Relaxed structures: NbMo8

One point defect at a time was put into NbMo8: Nb-on-Mo antisite (next to 8 Mo); C interstitial. The perfect cell has 27 atoms. Its lattice was held, and the atoms relaxed.

NbMo8 (I4/mmm), relaxed in r2SCAN+rVV10:
{"group": "I4/mmm", "cell": {"a": 9.479, "c": 3.157}, "sites": [["Mo", "8h", 0.169, 0.169, 0.5], ["Mo", "8i", 0, 0.3346, 0], ["Nb", "2a", 0, 0, 0]]}

A neutral Nb-on-Mo antisite (next to 8 Mo) in NbMo8 (I4/mmm), 27-atom cell, relaxed in r2SCAN:
{"group": "Imm2", "cell": {"a": 9.493, "b": 9.501, "c": 9.501}, "sites": [["Mo", "2a", 0, 0, 0.6671], ["Mo", "4c", 0.166, 0.5, 0.4988], ["Mo", "4c", 0.1664, 0.5, 0.1676], ["Mo", "4d", 0, 0.3313, 0.6642], ["Mo", "4d", 0, 0.3317, 0.0024], ["Mo", "4d", 0, 0.3348, 0.3337], ["Mo", "8e", 0.1665, 0.1688, 0.5022], ["Mo", "8e", 0.1679, 0.1703, 0.1656], ["Mo", "8e", 0.168, 0.1668, 0.8321], ["Nb", "2a", 0, 0, 0.334], ["Nb", "2a", 0, 0, 0.999], ["Nb", "4c", 0.1665, 0.5, 0.8335]]}

A neutral Nb-on-Mo antisite (next to 8 Mo) in NbMo8 (I4/mmm), 27-atom cell, relaxed in PBEsol:
{"group": "Imm2", "cell": {"a": 9.432, "b": 9.433, "c": 9.432}, "sites": [["Mo", "2a", 0, 0, 0.6662], ["Mo", "4c", 0.1653, 0.5, 0.4997], ["Mo", "4c", 0.1681, 0.5, 0.8311], ["Mo", "4c", 0.1685, 0.5, 0.1689], ["Mo", "4d", 0, 0.3336, 0.6657], ["Mo", "4d", 0, 0.334, 0.3345], ["Mo", "8e", 0.1666, 0.1678, 0.5011], ["Mo", "8e", 0.1686, 0.1665, 0.8313], ["Mo", "8e", 0.1699, 0.1678, 0.1677], ["Nb", "2a", 0, 0, 0.3343], ["Nb", "2a", 0, 0, 0.9993], ["Nb", "4d", 0, 0.3335, 0.9998]]}

A neutral Nb-on-Mo antisite (next to 8 Mo) in NbMo8 (I4/mmm), 27-atom cell, relaxed in r2SCAN+rVV10:
{"group": "Imm2", "cell": {"a": 9.471, "b": 9.479, "c": 9.479}, "sites": [["Mo", "2a", 0, 0, 0.6671], ["Mo", "4c", 0.166, 0.5, 0.4988], ["Mo", "4c", 0.1664, 0.5, 0.1676], ["Mo", "4d", 0, 0.3313, 0.6642], ["Mo", "4d", 0, 0.3317, 0.0024], ["Mo", "4d", 0, 0.3347, 0.3336], ["Mo", "8e", 0.1665, 0.1687, 0.5022], ["Mo", "8e", 0.1679, 0.1702, 0.1656], ["Mo", "8e", 0.1679, 0.1668, 0.8321], ["Nb", "2a", 0, 0, 0.334], ["Nb", "2a", 0, 0, 0.999], ["Nb", "4c", 0.1665, 0.5, 0.8335]]}

A neutral C interstitial in NbMo8 (I4/mmm), 27-atom cell, relaxed in r2SCAN:
{"group": "Imm2", "cell": {"a": 9.493, "b": 9.501, "c": 9.501}, "sites": [["C", "2a", 0, 0, 0.3364], ["Mo", "2b", 0, 0.5, 0.3288], ["Mo", "2b", 0, 0.5, 0.9969], ["Mo", "4c", 0.1631, 0, 0.4958], ["Mo", "4c", 0.1656, 0, 0.8291], ["Mo", "4d", 0, 0.1677, 0.6637], ["Mo", "4d", 0, 0.1703, 0.9938], ["Mo", "4d", 0, 0.2031, 0.3313], ["Mo", "8e", 0.1663, 0.3292, 0.8325], ["Mo", "8e", 0.1696, 0.3374, 0.1606], ["Mo", "8e", 0.1701, 0.3348, 0.498], ["Nb", "2b", 0, 0.5, 0.6646], ["Nb", "4c", 0.1637, 0, 0.1673]]}

A neutral C interstitial in NbMo8 (I4/mmm), 27-atom cell, relaxed in PBEsol:
{"group": "Imm2", "cell": {"a": 9.432, "b": 9.433, "c": 9.432}, "sites": [["C", "2a", 0, 0, 0.8302], ["Mo", "2b", 0, 0.5, 0.3378], ["Mo", "2b", 0, 0.5, 0.67], ["Mo", "4c", 0.1679, 0, 0.5031], ["Mo", "4c", 0.1703, 0, 0.1727], ["Mo", "4c", 0.2041, 0, 0.8356], ["Mo", "4d", 0, 0.1625, 0.6714], ["Mo", "4d", 0, 0.1653, 0.3376], ["Mo", "8e", 0.1624, 0.3301, 0.5063], ["Mo", "8e", 0.1649, 0.3296, 0.1682], ["Mo", "8e", 0.1708, 0.3337, 0.8343], ["Nb", "2b", 0, 0.5, 0.0019], ["Nb", "4d", 0, 0.1633, 0.9988]]}

A neutral C interstitial in NbMo8 (I4/mmm), 27-atom cell, relaxed in r2SCAN+rVV10:
{"group": "Imm2", "cell": {"a": 9.471, "b": 9.479, "c": 9.479}, "sites": [["C", "2a", 0, 0, 0.3364], ["Mo", "2b", 0, 0.5, 0.3288], ["Mo", "2b", 0, 0.5, 0.9969], ["Mo", "4c", 0.1632, 0, 0.4958], ["Mo", "4c", 0.1655, 0, 0.8291], ["Mo", "4d", 0, 0.1677, 0.6636], ["Mo", "4d", 0, 0.1703, 0.9939], ["Mo", "4d", 0, 0.2032, 0.3313], ["Mo", "8e", 0.1664, 0.3292, 0.8325], ["Mo", "8e", 0.1696, 0.3374, 0.1606], ["Mo", "8e", 0.1702, 0.3348, 0.498], ["Nb", "2b", 0, 0.5, 0.6646], ["Nb", "4c", 0.1637, 0, 0.1673]]}
